Relaxed structures: Sn2GeSiO8

One point defect at a time was put into Sn2GeSiO8: O vacancy (next to 1 Ge); Si-on-Sn antisite (8-fold site). The perfect cell has 24 atoms. Its lattice was held, and the atoms relaxed.

A neutral O vacancy (next to 1 Ge) in Sn2GeSiO8 (I-4), 24-atom cell, relaxed in PBE (VASP):
23
Lattice="-2.3955 -2.3955 -5.4753 2.3955 2.3955 -5.4753 4.7911 -4.7911 0" pbc="T T T"
O 3.626 -3.189 -9.041
O 1.219 -1.59 -8.994
Si 0.01 -2.414 -8.193
Sn 2.382 0.007 -8.205
O 0.864 -3.655 -7.38
O -0.888 -1.233 -7.374
O 5.612 -3.568 -7.337
O 3.996 -1.234 -7.309
O 1.537 -1.112 -6.359
O 3.177 -3.829 -6.285
Ge 2.402 -2.417 -5.481
Sn 0.028 -0.021 -5.42
O 1.081 -3.239 -4.581
O 5.886 -3.239 -4.604
O 3.729 -1.559 -4.62
O -1.101 -1.544 -4.607
O 1.24 -0.863 -3.578
O 3.619 -3.931 -3.476
Sn 4.875 -2.355 -2.881
Si 2.413 -4.786 -2.722
O 0.806 -1.302 -0.882
Ge 4.663 -4.592 -0.204
Sn 2.372 -2.358 -0.055

A neutral Si-on-Sn antisite (8-fold site) in Sn2GeSiO8 (I-4), 24-atom cell, relaxed in PBE (VASP):
24
Lattice="-2.3955 -2.3955 -5.4753 2.3955 2.3955 -5.4753 4.7911 -4.7911 0" pbc="T T T"
O 1.1 -1.57 -9.007
O 3.458 -3.445 -8.721
Si 4.744 -2.442 -8.254
Sn 2.285 -0.086 -8.235
Si -0.035 -2.401 -8.124
Si 2.629 -4.495 -7.582
O 1.022 -3.661 -7.471
O -1.044 -1.096 -7.543
O 5.745 -3.478 -7.399
O 3.926 -1.209 -7.417
O 1.37 -1.146 -6.312
O 3.268 -3.689 -6.231
Sn 4.72 -0.075 -5.623
Ge 2.314 -2.372 -5.294
Sn 4.785 -4.74 -5.139
O 5.955 -3.192 -4.746
O 3.705 -1.506 -4.683
O 0.975 -3.377 -4.602
O -1.124 -1.616 -4.647
O 3.409 -3.969 -3.704
O 1.256 -0.92 -3.589
O 1.028 -1.183 -1.088
O 4.049 -3.308 -0.925
Ge 0.005 -0.005 -0.191
